Relaxed structures: TiPdSi2

Films of TiPdSi2 were cut with (001) or (100) faces. Each has the bulk's composition, and bare surfaces. Indices refer to the conventional cell of the ordered crystal (P21/m). The in-plane lattice was held at the bulk's, and all atoms relaxed.

The (001) surface of TiPdSi2 (P21/m), 13.7 Å film, relaxed in PBEsol (Quantum ESPRESSO):
16
Lattice="4.8695 0 0 0 3.5189 0 0 0 25.8352" pbc="T T F"
Si 3.968 2.639 6.545
Ti 1.556 2.639 7.357
Pd 3.979 0.88 8.292
Si 1.3 0.88 9.23
Si 2.727 2.639 9.758
Pd 0.083 2.639 10.64
Ti 2.489 0.88 11.693
Si 0.064 0.88 12.484
Si 3.578 2.639 13.351
Ti 1.153 2.639 14.142
Pd 3.559 0.88 15.196
Si 0.914 0.88 16.077
Si 2.342 2.639 16.605
Pd 4.532 2.639 17.544
Ti 2.086 0.88 18.478
Si 4.543 0.88 19.291

The (100) surface of TiPdSi2 (P21/m), 9.7 Å film, relaxed in PBEsol (Quantum ESPRESSO):
16
Lattice="3.5189 0 0 0 6.8668 0 0 0 21.5551" pbc="T T F"
Si 0.88 2.782 6.631
Pd 2.639 1.229 6.949
Ti 2.639 4.265 7.621
Si 0.88 6.259 7.551
Ti 0.88 1.833 9.106
Si 2.639 6.81 9.135
Si 2.639 3.53 10.072
Pd 0.88 5.406 10.065
Pd 2.639 0.88 11.49
Si 0.88 2.756 11.483
Ti 2.639 4.453 12.449
Si 0.88 6.343 12.42
Ti 0.88 2.022 13.934
Si 2.639 0.027 14.004
Pd 0.88 5.057 14.606
Si 2.639 3.504 14.924
